Relaxed structures from a DFT study of interstitial As in In2O3 (Ia-3)

They can include metastable forms and reference structures, such as a clean host or a free molecule. Learned potentials proposed many of the starting structures, and made any amorphous part.

A periodic cell (AsIn32O48, charge +1), relaxed in HSE06:
81
Lattice="0 0 -10.1568 0 10.1568 0 10.1568 0 0" pbc="T T T"
In 7.509 2.133 -10.123
In 2.645 2.907 -10.124
In 0.029 5.185 -10.127
In 10.15 9.999 -10.096
O 3.683 1.334 -9.168
O 6.468 3.714 -9.199
O 1.454 6.436 -9.162
O 8.706 8.751 -9.148
O 9.243 1.449 -8.906
O 0.977 3.655 -8.858
O 6.045 6.485 -8.839
O 4.098 8.721 -8.825
O 6.383 0.929 -8.745
O 3.76 4.125 -8.738
O 8.816 6.057 -8.745
O 1.341 9.137 -8.687
In 5.078 2.533 -7.99
In 0 7.583 -7.955
In 7.263 5.08 -7.667
In 7.901 10.102 -7.682
In 2.233 5.093 -7.63
In 2.89 10.136 -7.62
In 10.153 2.534 -7.337
In 5.073 7.603 -7.293
O 8.807 4.107 -6.583
O 1.353 0.98 -6.478
O 4.173 1.388 -6.459
O 6 3.684 -6.471
O 3.748 6.066 -6.5
O 6.411 9.135 -6.51
O 1.014 6.544 -6.424
O 9.135 8.65 -6.443
O 8.624 1.322 -6.269
O 1.448 3.751 -6.117
O 6.518 6.4 -6.073
O 3.66 8.816 -6.056
In 7.522 2.853 -5.267
In 10.096 10.047 -5.259
In 2.719 2.27 -5.218
In 0.027 5.137 -5.195
In 5.113 5.122 -5.076
In 2.566 7.313 -5.061
In 7.598 7.906 -5.063
In 5.123 10.117 -5.082
O 6.572 1.323 -4.134
O 3.764 3.767 -4.141
O 8.76 6.354 -4.116
O 1.419 8.94 -4.111
O 9.283 3.608 -3.991
O 3.846 0.931 -3.686
As 9.92 1.955 -3.661
O 6.521 4.08 -3.709
O 1.359 6.075 -3.68
O 4.109 6.508 -3.741
O 6.068 8.7 -3.733
O 8.81 9.115 -3.673
O 1.525 1.97 -3.554
In 5.13 2.528 -2.918
In 0.022 7.627 -2.895
In 2.873 5.041 -2.568
In 7.979 5.074 -2.553
In 2.287 0.044 -2.536
In 7.279 10.111 -2.533
In 5.076 7.596 -2.201
O 6.43 6.026 -1.452
O 6.015 1.391 -1.37
O 4.129 3.649 -1.38
O 9.191 6.508 -1.361
O 1.012 8.72 -1.358
O 3.743 9.168 -1.43
In 10.142 2.49 -1.33
O 1.369 4.153 -1.305
O 8.68 0.758 -1.174
O 3.655 6.4 -0.992
O 6.47 8.774 -0.971
O 8.628 3.807 -0.878
O 1.528 1.228 -0.797
In 5.086 5.078 -0.037
In 7.597 7.254 -0.023
In 2.564 7.944 -0.012
In 5.061 10.126 -0.019

A periodic cell (AsIn32O48, charge +5), relaxed in DD-RSH-CAM:
81
Lattice="0 0 -10.1568 0 10.1568 0 10.1568 0 0" pbc="T T T"
In 7.59 7.251 -10.151
In 10.075 10.032 -10.156
In 7.631 2.185 -10.099
In 5.073 5.126 -10.057
In 10.019 5.083 -10.111
In 2.54 7.895 -10.104
In 5.116 10.083 -10.112
In 2.551 2.753 -9.874
O 6.453 3.719 -9.191
O 1.361 6.373 -9.237
O 8.7 8.776 -9.187
O 3.695 1.259 -9.051
O 9.2 1.372 -8.864
O 0.919 3.632 -8.95
O 6.041 6.501 -8.802
O 4.081 8.687 -8.799
O 1.325 9.165 -8.776
O 6.428 0.961 -8.714
O 3.73 4.087 -8.74
O 8.765 6.053 -8.737
In 10.115 7.601 -7.987
In 5.122 2.504 -7.925
In 2.175 5.138 -7.669
In 7.241 5.087 -7.627
In 2.859 10.072 -7.596
In 7.95 10.124 -7.638
In 10.067 2.549 -7.34
In 5.076 7.611 -7.277
O 8.762 4.092 -6.551
O 1.303 0.966 -6.526
O 3.709 6.045 -6.49
O 0.952 6.524 -6.466
O 9.15 8.711 -6.462
O 6.425 9.16 -6.527
O 5.99 3.681 -6.401
O 4.113 1.42 -6.316
O 1.338 3.794 -6.215
O 8.738 1.335 -6.073
O 6.491 6.435 -6.078
O 3.671 8.836 -6.027
In 2.48 2.3 -5.392
In 7.559 2.868 -5.166
In 10.074 5.127 -5.154
In 2.494 7.312 -5.16
In 5.168 10.128 -5.152
In 10.118 10.085 -5.206
In 5.116 5.179 -5.11
In 7.6 7.961 -5.113
O 1.409 8.919 -4.15
O 6.487 1.313 -4.116
O 8.677 6.439 -4.119
O 3.187 3.612 -3.838
O 9.012 3.706 -3.821
O 4.077 6.496 -3.768
O 6.279 4.124 -3.66
O 1.249 6.185 -3.733
O 6.034 8.748 -3.746
O 8.826 9.211 -3.709
O 1.232 1.859 -3.645
O 3.606 1.237 -3.22
In 10.061 7.641 -2.896
In 5.353 2.49 -2.782
As 2.517 2.521 -2.556
In 7.888 5.133 -2.577
In 2.744 5.361 -2.591
In 2.29 9.842 -2.518
In 7.302 10.078 -2.531
In 9.835 2.563 -2.328
In 5.129 7.567 -2.213
O 1.43 3.805 -1.887
O 3.799 3.186 -1.465
O 8.912 0.929 -1.448
O 6.363 6 -1.399
O 9.155 6.462 -1.362
O 3.784 9.02 -1.374
O 6.178 1.348 -1.288
O 1.849 1.434 -1.271
O 0.955 8.71 -1.34
O 8.702 3.74 -0.993
O 3.622 6.285 -0.957
O 6.513 8.772 -0.989

A periodic cell (AsIn32O48, charge +4, net moment 1 μB), relaxed in DD-RSH-CAM:
81
Lattice="0 0 -10.1568 0 10.1568 0 10.1568 0 0" pbc="T T T"
In 5.092 5.132 -10.155
In 7.546 7.187 -10.153
O 3.642 1.391 -9.198
O 6.469 3.755 -9.194
As 1.075 1.072 -9.088
O 1.37 6.563 -9.147
O 8.696 8.715 -9.149
O 1.32 9.543 -8.91
O 6.563 1.016 -8.793
O 9.546 1.253 -8.842
O 0.965 3.643 -8.771
O 6.034 6.505 -8.798
O 4.063 8.775 -8.789
O 3.749 4.18 -8.712
O 8.781 5.983 -8.749
In 5.117 2.588 -7.948
In 10.027 7.476 -7.879
In 2.215 5.116 -7.575
In 7.245 5.083 -7.592
In 7.955 10.129 -7.574
In 3.094 10.145 -7.467
In 5.096 7.6 -7.252
In 10.146 2.696 -7.071
O 1.392 0.965 -6.522
O 3.741 6.064 -6.48
O 6.432 9.187 -6.5
O 4.181 1.451 -6.414
O 6.065 3.683 -6.422
O 8.796 4.165 -6.439
O 0.969 6.468 -6.408
O 9.188 8.746 -6.431
O 8.775 1.373 -6.1
O 1.451 3.748 -5.982
O 6.5 6.436 -6.047
O 3.724 8.795 -5.997
In 5.133 0.007 -5.071
In 7.601 2.91 -5.067
In 5.097 5.096 -5.066
In 2.571 7.244 -5.079
In 7.608 7.95 -5.066
In 10.154 10.153 -5.064
In 2.588 2.214 -5.046
In 0.008 5.091 -5.03
O 1.414 8.78 -4.18
O 6.506 1.364 -4.129
O 3.683 3.74 -4.098
O 8.733 6.421 -4.108
O 3.755 0.968 -3.694
O 9.188 3.662 -3.731
O 6.437 4.115 -3.663
O 1.365 6.033 -3.658
O 4.116 6.499 -3.726
O 6.055 8.732 -3.741
O 1.016 1.369 -3.6
O 8.83 9.193 -3.629
In 0.01 7.546 -2.975
In 5.084 2.571 -2.918
In 2.284 10.026 -2.687
In 7.188 0.009 -2.617
In 2.911 5.095 -2.562
In 7.951 5.096 -2.555
In 10.13 2.588 -2.208
In 5.097 7.607 -2.212
O 8.715 1.013 -1.466
O 5.983 1.413 -1.382
O 4.165 3.723 -1.367
O 1.374 4.062 -1.388
O 6.422 6.054 -1.43
O 1.014 8.696 -1.448
O 3.732 9.187 -1.416
O 9.194 6.533 -1.333
O 8.747 3.732 -0.975
O 3.662 6.431 -0.975
O 6.535 8.829 -0.969
O 1.254 1.32 -0.617
In 9.637 9.636 -0.526
In 7.476 2.283 -0.136
In 2.696 3.092 -0.017
In 10.154 5.098 -0.009
In 2.588 7.954 -0.033
In 5.099 10.153 -0.01

A periodic cell (AsIn32O48, charge +3), relaxed in DD-RSH-CAM:
81
Lattice="0 0 -10.1568 0 10.1568 0 10.1568 0 0" pbc="T T T"
In 5.084 5.119 -10.152
In 10.152 5.112 -10.153
In 7.536 7.185 -10.155
In 2.682 3.058 -10.133
O 3.787 1.414 -9.231
O 6.493 3.759 -9.199
O 1.373 6.587 -9.152
O 8.664 8.709 -9.166
As 1.071 1.07 -9.09
O 9.486 1.23 -8.92
O 1.244 9.485 -8.931
O 6.588 1.01 -8.79
O 6.017 6.505 -8.799
O 4.044 8.793 -8.78
O 0.933 3.784 -8.748
O 3.746 4.181 -8.705
O 8.773 6.013 -8.744
In 5.141 2.578 -7.963
In 10.051 7.522 -7.905
In 2.201 5.14 -7.584
In 7.255 5.088 -7.595
In 7.974 10.137 -7.588
In 3.06 0.03 -7.481
In 5.084 7.615 -7.257
In 0.03 2.682 -7.103
O 8.809 4.152 -6.45
O 3.736 6.071 -6.477
O 6.436 9.191 -6.505
O 1.415 0.932 -6.376
O 4.182 1.458 -6.416
O 6.072 3.685 -6.427
O 0.964 6.492 -6.403
O 9.19 8.753 -6.436
O 8.793 1.383 -6.119
O 6.494 6.438 -6.051
O 1.458 3.746 -5.981
O 3.712 8.809 -6.01
In 5.12 0.01 -5.078
In 7.616 2.906 -5.079
In 5.092 5.091 -5.071
In 2.568 7.254 -5.074
In 7.61 7.954 -5.079
In 2.579 2.2 -5.022
In 0.011 5.084 -5.043
In 0.01 10.151 -5.05
O 6.506 1.363 -4.146
O 3.686 3.735 -4.091
O 8.731 6.415 -4.117
O 1.419 8.772 -4.149
O 3.76 0.964 -3.67
O 9.192 3.657 -3.727
O 6.439 4.111 -3.669
O 1.364 6.016 -3.657
O 4.112 6.493 -3.724
O 6.046 8.731 -3.747
O 1.011 1.372 -3.575
O 8.822 9.183 -3.646
In 0.008 7.536 -2.977
In 5.089 2.568 -2.908
In 7.186 0.007 -2.627
In 7.955 5.083 -2.553
In 2.258 10.05 -2.641
In 2.906 5.083 -2.547
In 10.139 2.574 -2.188
In 5.084 7.609 -2.208
O 8.71 0.996 -1.499
O 0.996 8.665 -1.453
O 6.014 1.418 -1.391
O 4.153 3.712 -1.354
O 1.383 4.044 -1.37
O 6.416 6.045 -1.432
O 3.727 9.189 -1.409
O 9.184 6.516 -1.341
O 8.754 3.726 -0.973
O 3.657 6.435 -0.971
O 6.517 8.822 -0.98
O 1.234 1.246 -0.675
In 9.656 9.655 -0.506
In 7.522 2.257 -0.112
In 5.114 0.009 -0.011
In 2.574 7.974 -0.025

A periodic cell (AsIn32O48, charge +1), relaxed in DD-RSH-CAM:
81
Lattice="0 0 -10.1568 0 10.1568 0 10.1568 0 0" pbc="T T T"
In 7.506 2.132 -10.122
In 2.646 2.908 -10.123
In 0.028 5.189 -10.123
In 10.149 10.004 -10.097
O 3.691 1.34 -9.166
O 6.459 3.709 -9.197
O 1.445 6.444 -9.16
O 8.712 8.753 -9.147
O 9.24 1.445 -8.906
O 0.976 3.663 -8.853
O 6.389 0.929 -8.751
O 6.048 6.478 -8.828
O 4.095 8.728 -8.817
O 3.754 4.122 -8.743
O 8.813 6.066 -8.75
O 1.344 9.137 -8.698
In 5.081 2.532 -7.99
In 0 7.592 -7.953
In 7.263 5.079 -7.666
In 7.901 10.102 -7.679
In 2.23 5.094 -7.633
In 2.885 10.135 -7.618
In 10.15 2.534 -7.342
In 5.07 7.602 -7.288
O 8.803 4.107 -6.587
O 1.35 0.979 -6.478
O 4.169 1.383 -6.464
O 6.003 3.686 -6.473
O 3.742 6.066 -6.493
O 6.412 9.132 -6.504
O 1.011 6.538 -6.43
O 9.133 8.658 -6.443
O 8.621 1.329 -6.279
O 1.447 3.751 -6.125
O 6.508 6.403 -6.071
O 3.662 8.812 -6.056
In 7.521 2.847 -5.271
In 2.729 2.277 -5.232
In 0.028 5.138 -5.203
In 10.083 10.05 -5.249
In 5.114 5.118 -5.076
In 2.565 7.308 -5.062
In 7.595 7.902 -5.062
In 5.12 10.113 -5.079
O 6.559 1.325 -4.134
O 3.777 3.761 -4.141
O 8.766 6.344 -4.115
O 1.41 8.933 -4.105
O 9.301 3.582 -4.028
O 3.843 0.931 -3.689
As 9.943 1.966 -3.666
O 6.536 4.077 -3.711
O 1.366 6.076 -3.686
O 4.11 6.501 -3.735
O 6.065 8.703 -3.728
O 8.795 9.093 -3.673
O 1.527 1.956 -3.594
In 5.129 2.525 -2.918
In 0.021 7.624 -2.895
In 2.881 5.046 -2.563
In 2.295 0.034 -2.535
In 7.97 5.087 -2.547
In 7.277 10.106 -2.53
In 5.077 7.597 -2.198
O 6.018 1.384 -1.373
O 4.13 3.66 -1.383
O 6.431 6.032 -1.438
O 9.189 6.504 -1.363
O 1.011 8.724 -1.359
O 3.741 9.166 -1.419
In 10.144 2.5 -1.304
O 1.38 4.157 -1.289
O 8.678 0.769 -1.175
O 3.665 6.409 -0.989
O 6.463 8.77 -0.968
O 8.629 3.811 -0.88
O 1.527 1.234 -0.805
In 5.086 5.08 -0.032
In 7.596 7.256 -0.017
In 2.563 7.948 -0.008
In 5.061 10.126 -0.015

A periodic cell (AsIn32O48, charge +2, net moment 1 μB), relaxed in DD-RSH-CAM:
81
Lattice="0 0 -10.1568 0 10.1568 0 10.1568 0 0" pbc="T T T"
In 5.085 5.114 -10.152
In 10.155 5.114 -10.152
In 7.536 7.187 -10.152
In 2.677 3.052 -10.128
O 3.782 1.409 -9.225
O 6.498 3.76 -9.197
O 8.656 8.714 -9.15
As 1.049 1.048 -9.113
O 1.382 6.576 -9.147
O 9.47 1.235 -8.931
O 1.232 9.467 -8.928
O 6.578 1.015 -8.781
O 0.939 3.779 -8.754
O 6.017 6.503 -8.799
O 4.044 8.792 -8.779
O 3.75 4.175 -8.701
O 8.778 6.017 -8.743
In 5.143 2.577 -7.96
In 10.058 7.533 -7.905
In 2.203 5.142 -7.586
In 7.261 5.091 -7.595
In 7.971 10.139 -7.586
In 3.053 0.036 -7.487
In 5.083 7.618 -7.259
In 0.036 2.676 -7.11
O 8.815 4.15 -6.458
O 3.737 6.075 -6.477
O 6.431 9.193 -6.503
O 1.41 0.938 -6.382
O 4.176 1.462 -6.413
O 6.075 3.685 -6.425
O 0.966 6.497 -6.402
O 9.19 8.755 -6.427
O 8.792 1.384 -6.119
O 6.494 6.439 -6.051
O 1.463 3.749 -5.987
O 3.705 8.814 -6.012
In 5.115 0.01 -5.078
In 7.619 2.904 -5.079
In 5.092 5.091 -5.071
In 2.568 7.26 -5.072
In 7.611 7.955 -5.078
In 2.578 2.202 -5.02
In 0.011 5.085 -5.048
In 0.011 10.155 -5.048
O 6.504 1.363 -4.146
O 3.686 3.737 -4.087
O 8.732 6.414 -4.117
O 1.42 8.777 -4.145
O 3.761 0.965 -3.665
O 9.194 3.659 -3.732
O 6.44 4.111 -3.669
O 1.364 6.017 -3.659
O 4.112 6.493 -3.723
O 6.046 8.731 -3.748
O 1.016 1.381 -3.585
O 8.827 9.186 -3.638
In 0.011 7.535 -2.975
In 5.092 2.567 -2.902
In 7.188 0.011 -2.627
In 7.956 5.084 -2.552
In 2.258 10.057 -2.63
In 2.905 5.083 -2.544
In 10.14 2.576 -2.192
In 5.085 7.611 -2.207
O 8.716 1.012 -1.506
O 6.018 1.419 -1.385
O 1.384 4.044 -1.371
O 6.415 6.045 -1.431
O 1.012 8.657 -1.448
O 3.735 9.189 -1.408
O 4.151 3.705 -1.349
O 9.187 6.525 -1.336
O 8.755 3.735 -0.973
O 3.659 6.43 -0.969
O 6.525 8.826 -0.977
O 1.238 1.234 -0.693
In 9.616 9.615 -0.546
In 7.533 2.257 -0.105
In 5.115 0.01 -0.007
In 2.576 7.97 -0.023

A periodic cell (AsIn32O48, charge +4, atomic moments summing to 0.9 μB), relaxed in r2SCAN:
81
Lattice="0 0 -10.1568 0 10.1568 0 10.1568 0 0" pbc="T T T"
In 5.09 5.126 -10.151
In 7.553 7.181 -10.144
In 5.115 10.144 -10.148
O 3.639 1.364 -9.204
O 6.485 3.763 -9.189
As 1.077 1.075 -9.084
O 1.384 6.55 -9.143
O 8.678 8.723 -9.129
O 9.489 1.262 -8.872
O 1.29 9.488 -8.9
O 6.55 1.02 -8.778
O 0.96 3.639 -8.798
O 6.024 6.517 -8.801
O 4.069 8.755 -8.786
O 3.748 4.16 -8.713
O 8.799 5.98 -8.741
In 5.109 2.578 -7.944
In 10.043 7.504 -7.874
In 2.218 5.109 -7.585
In 7.242 5.09 -7.593
In 7.956 10.139 -7.579
In 3.064 10.11 -7.46
In 5.097 7.598 -7.246
In 10.111 2.703 -7.1
O 1.365 0.959 -6.524
O 3.75 6.053 -6.493
O 6.42 9.196 -6.513
O 4.161 1.45 -6.415
O 6.054 3.67 -6.414
O 8.789 4.186 -6.449
O 0.974 6.484 -6.4
O 9.196 8.755 -6.409
O 8.756 1.376 -6.093
O 1.451 3.747 -6.002
O 6.515 6.431 -6.038
O 3.714 8.788 -5.976
In 5.127 0.012 -5.073
In 2.577 2.217 -5.053
In 7.599 2.917 -5.066
In 5.099 5.098 -5.064
In 2.57 7.241 -5.073
In 7.611 7.956 -5.064
In 10.145 0.014 -5.048
In 0.013 5.089 -5.036
O 1.423 8.798 -4.184
O 6.517 1.362 -4.139
O 3.67 3.749 -4.109
O 8.726 6.418 -4.115
O 3.763 0.973 -3.678
O 9.197 3.649 -3.743
O 4.126 6.514 -3.731
O 6.049 8.725 -3.744
O 1.02 1.383 -3.612
O 6.432 4.124 -3.648
O 1.364 6.023 -3.646
O 8.833 9.205 -3.599
In 0.02 7.552 -2.982
In 5.09 2.569 -2.921
In 2.289 10.042 -2.659
In 7.182 0.019 -2.611
In 2.918 5.096 -2.564
In 7.957 5.098 -2.553
In 10.14 2.583 -2.206
In 5.099 7.61 -2.207
O 8.723 1.034 -1.485
O 5.979 1.421 -1.364
O 4.187 3.712 -1.374
O 1.377 4.068 -1.408
O 6.419 6.048 -1.438
O 1.034 8.678 -1.44
O 3.754 9.195 -1.408
O 9.207 6.563 -1.33
O 8.755 3.753 -0.967
O 3.651 6.419 -0.966
O 6.564 8.833 -0.957
O 1.262 1.29 -0.672
In 9.618 9.617 -0.545
In 7.503 2.289 -0.12
In 2.702 3.062 -0.051
In 0.015 5.114 -0.018
In 2.584 7.955 -0.023
